Relaxed structures: Co2Ni3

Films of Co2Ni3 with (110) faces were cut to different thicknesses. Each has the bulk's composition, and bare surfaces. Indices refer to the conventional cell of the ordered crystal (I4/mmm). On the cubic axes of the simpler crystal in which Co and Ni aren't told apart, (110) is of the type {100}. The in-plane lattice was held at the bulk's, and all atoms relaxed.

The (110) surface of Co2Ni3 (I4/mmm), 3.4 Å film, spin-polarized, relaxed in PBEsol:
10
Lattice="8.9271 0 0 -0.6648 3.3805 0 0 0 14.7226" pbc="T T F"
Ni 5.155 1.014 6.546
Ni 3.107 2.367 6.546
Co 1.732 0.341 6.596
Ni -0.332 1.69 6.561
Co 6.53 3.04 6.596
Co 6.863 1.35 8.127
Co 1.4 2.031 8.127
Ni 0 0 8.161
Ni 3.439 0.676 8.176
Ni 4.823 2.704 8.176

The (110) surface of Co2Ni3 (I4/mmm), 5.2 Å film, spin-polarized, relaxed in PBEsol:
15
Lattice="8.9271 0 0 -0.6648 3.3805 0 0 0 16.4453" pbc="T T F"
Co 1.723 0.339 6.534
Ni 5.162 1.015 6.539
Ni 3.101 2.365 6.539
Co 6.54 3.042 6.534
Ni -0.332 1.69 6.554
Ni 0 0 8.223
Ni 3.414 0.671 8.223
Co 6.863 1.35 8.223
Co 1.399 2.031 8.223
Ni 4.848 2.709 8.223
Co 1.723 0.339 9.911
Ni 5.162 1.015 9.906
Ni -0.332 1.69 9.891
Ni 3.101 2.365 9.906
Co 6.54 3.042 9.911

The (110) surface of Co2Ni3 (I4/mmm), 6.9 Å film, spin-polarized, relaxed in PBEsol:
20
Lattice="8.9271 0 0 -0.6648 3.3805 0 0 0 18.1679" pbc="T T F"
Ni 5.159 1.015 6.544
Ni 3.104 2.366 6.544
Co 1.725 0.339 6.558
Ni -0.332 1.69 6.568
Co 6.537 3.041 6.558
Ni 0 0 8.217
Ni 3.423 0.673 8.215
Co 6.861 1.349 8.172
Co 1.401 2.031 8.172
Ni 4.839 2.707 8.215
Co 1.734 0.341 9.996
Ni 5.172 1.017 9.953
Ni -0.332 1.69 9.95
Ni 3.091 2.363 9.953
Co 6.528 3.04 9.996
Ni 0 0 11.6
Ni 3.436 0.676 11.624
Co 6.869 1.351 11.61
Co 1.393 2.03 11.61
Ni 4.826 2.705 11.624
